Relaxed structures: CrCo2GaC

One point defect at a time was put into CrCo2GaC: C vacancy; Ga-on-Co antisite; Ga vacancy. The perfect cell has 30 atoms. Its lattice was held, and the atoms relaxed.

CrCo2GaC (P4/mmm), spin-polarized, relaxed in PBEsol:
{"group": "P4/mmm", "cell": {"a": 3.726, "c": 3.792}, "sites": [["C", "1b", 0, 0, 0.5], ["Co", "2e", 0, 0.5, 0.5], ["Cr", "1a", 0, 0, 0], ["Ga", "1c", 0.5, 0.5, 0]]}

A neutral C vacancy in CrCo2GaC (P4/mmm), 30-atom cell, spin-polarized, relaxed in PBEsol:
{"group": "C2/m", "cell": {"a": 10.632, "b": 7.452, "c": 8.449, "beta": 109.33}, "sites": [["C", "2d", 0, 0.5, 0.5], ["C", "4i", 0.1617, 0, 0.1759], ["C", "4i", 0.1719, 0.5, 0.1664], ["Co", "2a", 0, 0, 0], ["Co", "2b", 0, 0.5, 0], ["Co", "4h", 0, 0.2458, 0.5], ["Co", "4i", 0.1622, 0, 0.6627], ["Co", "4i", 0.169, 0.5, 0.6622], ["Co", "8j", 0.166, 0.2503, 0.1668], ["Cr", "4i", 0.0762, 0, 0.346], ["Cr", "4i", 0.082, 0.5, 0.3307], ["Cr", "4i", 0.2485, 0, 0.0055], ["Ga", "4f", 0.25, 0.25, 0.5], ["Ga", "8j", 0.085, 0.2488, 0.8293]]}

A neutral C vacancy in CrCo2GaC (P4/mmm), 30-atom cell, spin-polarized, relaxed in r2SCAN (doubtful):
{"group": "C2/m", "cell": {"a": 10.73, "b": 7.536, "c": 8.517, "beta": 109.13}, "sites": [["C", "2d", 0, 0.5, 0.5], ["C", "4i", 0.1619, 0, 0.1743], ["C", "4i", 0.1705, 0.5, 0.1642], ["Co", "2a", 0, 0, 0], ["Co", "2b", 0, 0.5, 0], ["Co", "4h", 0, 0.2469, 0.5], ["Co", "4i", 0.165, 0, 0.6633], ["Co", "4i", 0.1695, 0.5, 0.6638], ["Co", "8j", 0.1648, 0.2498, 0.1646], ["Cr", "4i", 0.0753, 0, 0.3466], ["Cr", "4i", 0.0822, 0.5, 0.3314], ["Cr", "4i", 0.2487, 0, 0.0043], ["Ga", "4f", 0.25, 0.25, 0.5], ["Ga", "8j", 0.0858, 0.2488, 0.8287]]}

A neutral Ga-on-Co antisite in CrCo2GaC (P4/mmm), 30-atom cell, spin-polarized, relaxed in PBEsol:
{"group": "C2/m", "cell": {"a": 10.632, "b": 7.452, "c": 8.449, "beta": 109.33}, "sites": [["C", "4h", 0, 0.2418, 0.5], ["C", "8j", 0.167, 0.2495, 0.1661], ["Co", "2c", 0, 0, 0.5], ["Co", "4g", 0, 0.245, 0], ["Co", "4i", 0.1648, 0, 0.1744], ["Co", "4i", 0.1665, 0.5, 0.1653], ["Co", "8j", 0.1661, 0.2452, 0.6688], ["Cr", "4e", 0.25, 0.25, 0], ["Cr", "8j", 0.0837, 0.2594, 0.3342], ["Ga", "2d", 0, 0.5, 0.5], ["Ga", "4i", 0.0822, 0, 0.8346], ["Ga", "4i", 0.0865, 0.5, 0.8485], ["Ga", "4i", 0.2383, 0, 0.4988]]}

A neutral Ga-on-Co antisite in CrCo2GaC (P4/mmm), 30-atom cell, spin-polarized, relaxed in r2SCAN (doubtful):
{"group": "C2/m", "cell": {"a": 10.73, "b": 7.536, "c": 8.517, "beta": 109.13}, "sites": [["C", "4h", 0, 0.2422, 0.5], ["C", "8j", 0.1674, 0.2497, 0.1661], ["Co", "2c", 0, 0, 0.5], ["Co", "4g", 0, 0.2464, 0], ["Co", "4i", 0.1665, 0.5, 0.1705], ["Co", "4i", 0.1684, 0, 0.1626], ["Co", "8j", 0.1658, 0.2502, 0.6677], ["Cr", "4e", 0.25, 0.25, 0], ["Cr", "8j", 0.0838, 0.2507, 0.3335], ["Ga", "2d", 0, 0.5, 0.5], ["Ga", "4i", 0.0829, 0, 0.8354], ["Ga", "4i", 0.085, 0.5, 0.8488], ["Ga", "4i", 0.241, 0, 0.501]]}

A neutral Ga vacancy in CrCo2GaC (P4/mmm), 30-atom cell, spin-polarized, relaxed in PBEsol:
{"group": "C2/m", "cell": {"a": 10.632, "b": 7.452, "c": 8.449, "beta": 109.33}, "sites": [["C", "4f", 0.25, 0.25, 0.5], ["C", "8j", 0.0817, 0.2514, 0.8281], ["Co", "4e", 0.25, 0.25, 0], ["Co", "4i", 0.0699, 0.5, 0.8568], ["Co", "4i", 0.093, 0, 0.8112], ["Co", "4i", 0.2378, 0, 0.5246], ["Co", "8j", 0.0955, 0.2409, 0.3165], ["Cr", "4g", 0, 0.218, 0], ["Cr", "8j", 0.136, 0.2949, 0.6361], ["Ga", "2c", 0, 0, 0.5], ["Ga", "4i", 0.1704, 0.5, 0.1666], ["Ga", "4i", 0.1811, 0, 0.1687]]}

A neutral Ga vacancy in CrCo2GaC (P4/mmm), 30-atom cell, spin-polarized, relaxed in r2SCAN (doubtful):
{"group": "C2/m", "cell": {"a": 10.73, "b": 7.536, "c": 8.517, "beta": 109.13}, "sites": [["C", "4f", 0.25, 0.25, 0.5], ["C", "8j", 0.08, 0.2521, 0.827], ["Co", "4e", 0.25, 0.25, 0], ["Co", "4i", 0.0696, 0.5, 0.8608], ["Co", "4i", 0.0939, 0, 0.8144], ["Co", "4i", 0.2364, 0, 0.5244], ["Co", "8j", 0.0975, 0.2409, 0.3143], ["Cr", "4g", 0, 0.2203, 0], ["Cr", "8j", 0.1396, 0.288, 0.6403], ["Ga", "2c", 0, 0, 0.5], ["Ga", "4i", 0.1709, 0.5, 0.1676], ["Ga", "4i", 0.1812, 0, 0.1679]]}
